Relaxed structures: Zn5Se2Te3

Biaxial strain was applied to Zn5Se2Te3 in the (10-10) plane. Positive strain is tensile. Indices refer to the conventional cell of the ordered crystal (R3m). On the cubic axes of the simpler crystal in which Se and Te aren't told apart, (10-10) is of the type {211}. The atoms and the rest of the lattice relaxed, so that the only stress is the imposed one.

Zn5Se2Te3 (R3m), -2% biaxial strain in the (10-10) plane, relaxed in PBE (VASP):
{"group": "Cm", "cell": {"a": 7.48, "b": 4.167, "c": 17.188, "beta": 99.09}, "sites": [["Se", "2a", 0.0448, 0, 0.1416], ["Se", "2a", 0.1507, 0.5, 0.9557], ["Te", "2a", 0.2528, 0, 0.7592], ["Te", "2a", 0.349, 0.5, 0.5501], ["Te", "2a", 0.4453, 0, 0.3408], ["Zn", "2a", 0.0007, 0.5, 0.4957], ["Zn", "2a", 0.097, 0, 0.2863], ["Zn", "2a", 0.1996, 0.5, 0.1008], ["Zn", "2a", 0.3055, 0, 0.9148], ["Zn", "2a", 0.4046, 0.5, 0.705]]}

Zn5Se2Te3 (R3m), -1% biaxial strain in the (10-10) plane, relaxed in PBE (VASP):
{"group": "Cm", "cell": {"a": 7.422, "b": 4.209, "c": 17.34, "beta": 98.57}, "sites": [["Se", "2a", 0.3486, 0, 0.0439], ["Se", "2a", 0.4539, 0.5, 0.8578], ["Te", "2a", 0.0538, 0.5, 0.6588], ["Te", "2a", 0.1505, 0, 0.4497], ["Te", "2a", 0.2467, 0.5, 0.2407], ["Zn", "2a", 0.0006, 0.5, 0.5046], ["Zn", "2a", 0.0966, 0, 0.2954], ["Zn", "2a", 0.1951, 0.5, 0.0857], ["Zn", "2a", 0.3003, 0, 0.8994], ["Zn", "2a", 0.4039, 0.5, 0.7138]]}

Zn5Se2Te3 (R3m), +1% biaxial strain in the (10-10) plane, relaxed in PBE (VASP):
{"group": "Cm", "cell": {"a": 7.31, "b": 4.294, "c": 17.647, "beta": 97.57}, "sites": [["Se", "2a", 0.0487, 0, 0.1431], ["Se", "2a", 0.1528, 0.5, 0.9567], ["Te", "2a", 0.2532, 0, 0.7596], ["Te", "2a", 0.3507, 0.5, 0.5507], ["Te", "2a", 0.4481, 0, 0.3418], ["Zn", "2a", 0.0947, 0, 0.2859], ["Zn", "2a", 0.2003, 0.5, 0.0999], ["Zn", "2a", 0.3044, 0, 0.9134], ["Zn", "2a", 0.3998, 0.5, 0.7039], ["Zn", "2a", 0.4973, 0, 0.4949]]}

Zn5Se2Te3 (R3m), +2% biaxial strain in the (10-10) plane, relaxed in PBE (VASP):
{"group": "Cm", "cell": {"a": 7.257, "b": 4.337, "c": 17.801, "beta": 97.1}, "sites": [["Se", "2a", 0.0497, 0, 0.1436], ["Se", "2a", 0.1536, 0.5, 0.957], ["Te", "2a", 0.2534, 0, 0.7596], ["Te", "2a", 0.3511, 0.5, 0.5509], ["Te", "2a", 0.4489, 0, 0.342], ["Zn", "2a", 0.094, 0, 0.2858], ["Zn", "2a", 0.2005, 0.5, 0.0996], ["Zn", "2a", 0.3044, 0, 0.913], ["Zn", "2a", 0.3984, 0.5, 0.7036], ["Zn", "2a", 0.4961, 0, 0.4947]]}

Zn5Se2Te3 (R3m), +2% biaxial strain in the (10-10) plane, other dimensions held, relaxed in PBE (VASP):
{"group": "Cm", "cell": {"a": 7.364, "b": 4.337, "c": 17.836, "beta": 97.91}, "sites": [["Se", "2a", 0.3472, 0, 0.0431], ["Se", "2a", 0.4512, 0.5, 0.8565], ["Te", "2a", 0.0515, 0.5, 0.6582], ["Te", "2a", 0.1489, 0, 0.4494], ["Te", "2a", 0.2465, 0.5, 0.2407], ["Zn", "2a", 0.003, 0.5, 0.505], ["Zn", "2a", 0.1006, 0, 0.2961], ["Zn", "2a", 0.1959, 0.5, 0.0868], ["Zn", "2a", 0.2998, 0, 0.9002], ["Zn", "2a", 0.4055, 0.5, 0.7139]]}
